HgZn2Sn3P6 (P-4m2)

The starting structure is that of ZnSnP2 (P-4m2), with 1/3 of the Zn replaced by Hg in one ordered arrangement.

Method
We optimised the atoms and lattice with plane-wave PBE in VASP, keeping the symmetry. We then ran the hybrid r2SCANh (VASP) and LAK (VASP) on the result. For comparison we relaxed it with the machine-learned potential PET-MAD-S 1.6.

Computing times, on virtual CPUs of a shared server
Method | k-points | One run
PBE (VASP) | 6×6×2 | 4 min on 1 CPU
LAK (VASP) | 6×6×2 | 42 min on 2 CPUs
r2SCANh (VASP) | 3×3×1 | 5.3 min on 2 CPUs
PET-MAD-S 1.6 | n/a | under 1 s on 1 CPU
One run is the wall time to compute the 12-atom cell from scratch, at fixed geometry with those k-points, plus any analysis of its bands, orbitals and charges, which differs between methods.

Spin-orbit coupling is left out of the properties listed below, though the crystal holds Hg. The formation energy's elemental references include orthorhombic P.

Structure
data_HgZn2Sn3P6
_symmetry_space_group_name_H-M 'P-4m2'
_symmetry_Int_Tables_number 115
_cell_length_a 4.085
_cell_length_b 4.085
_cell_length_c 17.414
_cell_angle_alpha 90
_cell_angle_beta 90
_cell_angle_gamma 90
loop_
_atom_site_label
_atom_site_fract_x
_atom_site_fract_y
_atom_site_fract_z
P1 0 0.5 0.089
P2 0.5 0 0.2656
P3 0 0.5 0.4115
Zn1 0 0 0.3385
Sn1 0.5 0.5 0.177
Sn2 0.5 0.5 0.5
Hg1 0 0 0

Zn has 4 P at 2.41 Å; Sn has 4 P at 2.55 to 2.56 Å; Hg has 4 P at 2.56 Å.

Properties
Property | Method and value
Band gap (eV) | PBE gives 0.00, r2SCANh gives 0.81, LAK gives 0.68
Formation energy (eV/atom) | PBE gives −0.112, PET-MAD-S 1.6 gives −0.185
Volume per atom (Å³) | PBE gives 24.22, PET-MAD-S 1.6 gives 23.58
Bulk modulus (GPa) | PET-MAD-S 1.6 gives 66

It has no band gap in PBE.

Stability
At 0 K, PET-MAD-S 1.6 finds no imaginary vibration in a supercell of 48 atoms.